Relaxed structures: BaO

Shear strain was applied to BaO between [001] and [110]. The strain is the decrease of the right angle between them, in hundredths of a radian. Only the atoms relaxed in the strained cells.

BaO (Fm-3m), +1.5% shear strain between [001] and [110], relaxed in PBEsol (VASP):
{"group": "C2/m", "cell": {"a": 6.675, "b": 3.881, "c": 3.881, "beta": 124.69}, "sites": [["Ba", "2a", 0, 0, 0], ["O", "2d", 0, 0.5, 0.5]]}

BaO (Fm-3m), +1.5% shear strain between [001] and [110], relaxed in LDA (GPAW):
{"group": "C2/m", "cell": {"a": 6.644, "b": 3.863, "c": 3.863, "beta": 124.69}, "sites": [["Ba", "2a", 0, 0, 0], ["O", "2d", 0, 0.5, 0.5]]}

BaO (Fm-3m), +3% shear strain between [001] and [110], relaxed in HSE06 (VASP):
{"group": "C2/m", "cell": {"a": 6.676, "b": 3.91, "c": 3.91, "beta": 124.11}, "sites": [["Ba", "2a", 0, 0, 0], ["O", "2d", 0, 0.5, 0.5]]}

BaO (Fm-3m), +3% shear strain between [001] and [110], relaxed in PBEsol (VASP):
{"group": "C2/m", "cell": {"a": 6.628, "b": 3.881, "c": 3.882, "beta": 124.11}, "sites": [["Ba", "2a", 0, 0, 0], ["O", "2d", 0, 0.5, 0.5]]}

BaO (Fm-3m), +3% shear strain between [001] and [110], relaxed in LDA (GPAW):
{"group": "C2/m", "cell": {"a": 6.597, "b": 3.863, "c": 3.864, "beta": 124.11}, "sites": [["Ba", "2a", 0, 0, 0], ["O", "2d", 0, 0.5, 0.5]]}

BaO (Fm-3m), +4.5% shear strain between [001] and [110], relaxed in PBEsol (VASP):
{"group": "C2/m", "cell": {"a": 6.58, "b": 3.881, "c": 3.882, "beta": 123.54}, "sites": [["Ba", "2a", 0, 0, 0], ["O", "2d", 0, 0.5, 0.5]]}

BaO (Fm-3m), +4.5% shear strain between [001] and [110], relaxed in LDA (GPAW):
{"group": "C2/m", "cell": {"a": 6.549, "b": 3.863, "c": 3.864, "beta": 123.54}, "sites": [["Ba", "2a", 0, 0, 0], ["O", "2d", 0, 0.5, 0.5]]}
